YCuCr3O8 (P3m1)

The starting structure is that of LiYMo3O8 (P3m1), with Mo replaced by Cr, and Li replaced by Cu.

VASP relaxed the atoms and the lattice in PBE+U, with PBE PAW potentials (O, Cr_pv, Cu, Y_sv), a 520 eV cutoff, Gaussian smearing of 0.05 eV, U = 3.7 eV on Cr d and 5×5×5 k-points along the computed cell's own vectors. r2SCAN was run once at that geometry, with no U, from the same starting spins. Its potential for Cr has the 3p shell in the core. The spins are collinear and spin–orbit coupling is left out, so no moment has an orbital part. An atom's moment is the part within a sphere round it, so the atoms' moments needn't add up to the cell's. In a test, such moments on V to Ni lay typically 0.2 to 0.4 μB from measured ordered moments. In a test, a search of spin orders like the one below ended with antiparallel spins for three in four known antiferromagnets, and with parallel ones for seven in eight ferromagnets.

Computing times, on virtual CPUs of a shared server
Method | k-points | Work | Runs | Total CPU time
PBE+U (VASP) | 5×5×5 | 1 cell of 13 atoms, relaxed | 8 | 12 h
r2SCAN (VASP) | 5×5×5 | 1 cell of 13 atoms, fixed geometry | 1 | 40 min
A total includes any relaxation, mostly from another method's geometry, and further runs for band edges, spin states, other properties or references, whose cells and meshes can differ.

A machine-learned potential finds that the relaxed structure, once disturbed, distorts and gains about 6 meV per atom or more. In a metal, r2SCAN tends to overstate moments. The PBE+U formation energy is against the pure elements, each relaxed by the same method but with no U on Cr. It includes the fitted corrections of Wang et al. (2021) that the Materials Project uses: −0.687 eV for each O and −1.999 eV for each Cr. In a test on known compounds, such values lay typically 0.05 eV per atom from measured enthalpies, and over 0.18 in one case of ten. It doesn't show whether the crystal is stable against other compounds.

The crystal is trigonal, P3m1 (No. 156), with a = 5.934 Å, c = 5.075 Å. These and the sites are of the conventional cell, and the computed one has 13 atoms.

Element | Site | Position | Spin moment in PBE+U (μB) | Spin moment in r2SCAN (μB)
O | 1a | 0, 0, 0.0568 | −0.08 | 0.03
O | 3d | 0.0132, 0.5066, 0.0480 | −0.20 | −0.15
O | 1b | 1/3, 2/3, 0.4468 | −0.06 | 0.02
O | 3d | 0.3117, 0.1558, 0.4710 | −0.21 | 0.06
Cr | 3d | 0.1720, 0.3440, 0.2454 | 2.66 | 2.48
Cu | 1a | 0, 0, 0.6946 | −0.60 | 0.53
Y | 1c | 2/3, 1/3, 0.7605 | 0.02 | 0.03

Property | Method and value
Net spin moment of the 13-atom cell | PBE+U gives 6.00 μB, r2SCAN gives 7.91 μB
Formation energy | PBE+U gives −2.242 eV/atom
Volume | PBE+U gives 11.90 Å³ per atom

In PBE+U the state given has antiparallel spins that don't cancel, and no gap or one of under 0.1 eV. Its spins started with sizes of 4 μB on Cr and 1 μB on Cu. The crystal was first relaxed from a start with parallel spins, and two other patterns of signs were then tried at that geometry. The first state is the one given. The nearest other had antiparallel spins that cancel, and lay 54 meV per atom of Cr or Cu above it. An order that wasn't tried may lie lower. The relaxation kept the symmetry of the atoms and their starting spins. Any distortions of under 0.02 Å were then averaged out. r2SCAN reached another spin state than PBE+U did.